Relaxed structures: Cu2CdGeSe4

Biaxial strain was applied to Cu2CdGeSe4 in the (001) plane. Positive strain is tensile. The atoms and the rest of the lattice relaxed, so that the only stress is the imposed one.

Cu2CdGeSe4 (I-42m), relaxed in GAM (VASP):
{"group": "I-42m", "cell": {"a": 5.955, "c": 11.509}, "sites": [["Cd", "2a", 0, 0, 0], ["Cu", "4d", 0, 0.5, 0.25], ["Ge", "2b", 0, 0, 0.5], ["Se", "8i", 0.2277, 0.2277, 0.6319]]}

Cu2CdGeSe4 (I-42m), relaxed in PBE0+SOC (our DFT code):
{"group": "I-42m", "cell": {"a": 5.788, "c": 11.148}, "sites": [["Cd", "2a", 0, 0, 0], ["Cu", "4d", 0, 0.5, 0.25], ["Ge", "2b", 0, 0, 0.5], ["Se", "8i", 0.2292, 0.2292, 0.6325]]}

Cu2CdGeSe4 (I-42m), relaxed in AM05 (SIESTA):
{"group": "I-42m", "cell": {"a": 5.792, "c": 11.059}, "sites": [["Cd", "2a", 0, 0, 0], ["Cu", "4d", 0, 0.5, 0.25], ["Ge", "2b", 0, 0, 0.5], ["Se", "8i", 0.2348, 0.2348, 0.6376]]}

Cu2CdGeSe4 (I-42m), -1.2% biaxial strain in the (001) plane, relaxed in PBEsol (our DFT code):
{"group": "I-42m", "cell": {"a": 5.662, "c": 11.203}, "sites": [["Cd", "2a", 0, 0, 0], ["Cu", "4d", 0, 0.5, 0.25], ["Ge", "2b", 0, 0, 0.5], ["Se", "8i", 0.2331, 0.2331, 0.6365]]}

Cu2CdGeSe4 (I-42m), -1.2% biaxial strain in the (001) plane, relaxed in LDA (VASP):
{"group": "I-42m", "cell": {"a": 5.613, "c": 11.137}, "sites": [["Cd", "2a", 0, 0, 0], ["Cu", "4d", 0, 0.5, 0.25], ["Ge", "2b", 0, 0, 0.5], ["Se", "8i", 0.2341, 0.2341, 0.6371]]}

Cu2CdGeSe4 (I-42m), -1.2% biaxial strain in the (001) plane, relaxed in r2SCAN+rVV10 (our DFT code):
{"group": "I-42m", "cell": {"a": 5.68, "c": 11.195}, "sites": [["Cd", "2a", 0, 0, 0], ["Cu", "4d", 0, 0.5, 0.25], ["Ge", "2b", 0, 0, 0.5], ["Se", "8i", 0.2313, 0.2313, 0.6351]]}

Cu2CdGeSe4 (I-42m), -1.2% biaxial strain in the (001) plane, relaxed in HSE06 (VASP):
{"group": "I-42m", "cell": {"a": 5.722, "c": 11.332}, "sites": [["Cd", "2a", 0, 0, 0], ["Cu", "4d", 0, 0.5, 0.25], ["Ge", "2b", 0, 0, 0.5], ["Se", "8i", 0.2292, 0.2292, 0.6321]]}

Cu2CdGeSe4 (I-42m), -1.2% biaxial strain in the (001) plane, relaxed in PBE0+SOC (our DFT code):
{"group": "I-42m", "cell": {"a": 5.718, "c": 11.322}, "sites": [["Cd", "2a", 0, 0, 0], ["Cu", "4d", 0, 0.5, 0.25], ["Ge", "2b", 0, 0, 0.5], ["Se", "8i", 0.2296, 0.2296, 0.632]]}

Cu2CdGeSe4 (I-42m), -3.6% biaxial strain in the (001) plane, relaxed in PBEsol (our DFT code):
{"group": "I-42m", "cell": {"a": 5.525, "c": 11.559}, "sites": [["Cd", "2a", 0, 0, 0], ["Cu", "4d", 0, 0.5, 0.25], ["Ge", "2b", 0, 0, 0.5], ["Se", "8i", 0.2338, 0.2338, 0.6355]]}

Cu2CdGeSe4 (I-42m), -3.6% biaxial strain in the (001) plane, relaxed in LDA (VASP):
{"group": "I-42m", "cell": {"a": 5.476, "c": 11.494}, "sites": [["Cd", "2a", 0, 0, 0], ["Cu", "4d", 0, 0.5, 0.25], ["Ge", "2b", 0, 0, 0.5], ["Se", "8i", 0.2347, 0.2347, 0.6361]]}

Cu2CdGeSe4 (I-42m), -3.6% biaxial strain in the (001) plane, relaxed in GAM (VASP):
{"group": "I-42m", "cell": {"a": 5.741, "c": 11.986}, "sites": [["Cd", "2a", 0, 0, 0], ["Cu", "4d", 0, 0.5, 0.25], ["Ge", "2b", 0, 0, 0.5], ["Se", "8i", 0.2291, 0.2291, 0.6307]]}

Cu2CdGeSe4 (I-42m), -3.6% biaxial strain in the (001) plane, relaxed in r2SCAN+rVV10 (our DFT code):
{"group": "I-42m", "cell": {"a": 5.542, "c": 11.555}, "sites": [["Cd", "2a", 0, 0, 0], ["Cu", "4d", 0, 0.5, 0.25], ["Ge", "2b", 0, 0, 0.5], ["Se", "8i", 0.2321, 0.2321, 0.6342]]}

Cu2CdGeSe4 (I-42m), -3.6% biaxial strain in the (001) plane, relaxed in HSE06 (VASP):
{"group": "I-42m", "cell": {"a": 5.583, "c": 11.667}, "sites": [["Cd", "2a", 0, 0, 0], ["Cu", "4d", 0, 0.5, 0.25], ["Ge", "2b", 0, 0, 0.5], ["Se", "8i", 0.2301, 0.2301, 0.6312]]}

Cu2CdGeSe4 (I-42m), -3.6% biaxial strain in the (001) plane, relaxed in PBE0+SOC (our DFT code):
{"group": "I-42m", "cell": {"a": 5.579, "c": 11.663}, "sites": [["Cd", "2a", 0, 0, 0], ["Cu", "4d", 0, 0.5, 0.25], ["Ge", "2b", 0, 0, 0.5], ["Se", "8i", 0.2305, 0.2305, 0.6312]]}

Cu2CdGeSe4 (I-42m), -3.6% biaxial strain in the (001) plane, relaxed in AM05 (SIESTA):
{"group": "I-42m", "cell": {"a": 5.584, "c": 11.637}, "sites": [["Cd", "2a", 0, 0, 0], ["Cu", "4d", 0, 0.5, 0.25], ["Ge", "2b", 0, 0, 0.5], ["Se", "8i", 0.2359, 0.2359, 0.6356]]}

Cu2CdGeSe4 (I-42m), -3.6% biaxial strain in the (001) plane, other dimensions held, relaxed in PBEsol (our DFT code):
{"group": "I-42m", "cell": {"a": 5.525, "c": 11.021}, "sites": [["Cd", "2a", 0, 0, 0], ["Cu", "4d", 0, 0.5, 0.25], ["Ge", "2b", 0, 0, 0.5], ["Se", "8i", 0.2336, 0.2336, 0.6367]]}

Cu2CdGeSe4 (I-42m), -3.6% biaxial strain in the (001) plane, other dimensions held, relaxed in LDA (VASP):
{"group": "I-42m", "cell": {"a": 5.476, "c": 10.954}, "sites": [["Cd", "2a", 0, 0, 0], ["Cu", "4d", 0, 0.5, 0.25], ["Ge", "2b", 0, 0, 0.5], ["Se", "8i", 0.2345, 0.2345, 0.6373]]}

Cu2CdGeSe4 (I-42m), -3.6% biaxial strain in the (001) plane, other dimensions held, relaxed in r2SCAN+rVV10 (our DFT code):
{"group": "I-42m", "cell": {"a": 5.542, "c": 11.013}, "sites": [["Cd", "2a", 0, 0, 0], ["Cu", "4d", 0, 0.5, 0.25], ["Ge", "2b", 0, 0, 0.5], ["Se", "8i", 0.2319, 0.2319, 0.6356]]}

Cu2CdGeSe4 (I-42m), -3.6% biaxial strain in the (001) plane, other dimensions held, relaxed in HSE06 (VASP):
{"group": "I-42m", "cell": {"a": 5.583, "c": 11.154}, "sites": [["Cd", "2a", 0, 0, 0], ["Cu", "4d", 0, 0.5, 0.25], ["Ge", "2b", 0, 0, 0.5], ["Se", "8i", 0.2302, 0.2302, 0.6331]]}

Cu2CdGeSe4 (I-42m), -3.6% biaxial strain in the (001) plane, other dimensions held, relaxed in PBE0+SOC (our DFT code):
{"group": "I-42m", "cell": {"a": 5.579, "c": 11.15}, "sites": [["Cd", "2a", 0, 0, 0], ["Cu", "4d", 0, 0.5, 0.25], ["Ge", "2b", 0, 0, 0.5], ["Se", "8i", 0.2307, 0.2307, 0.633]]}
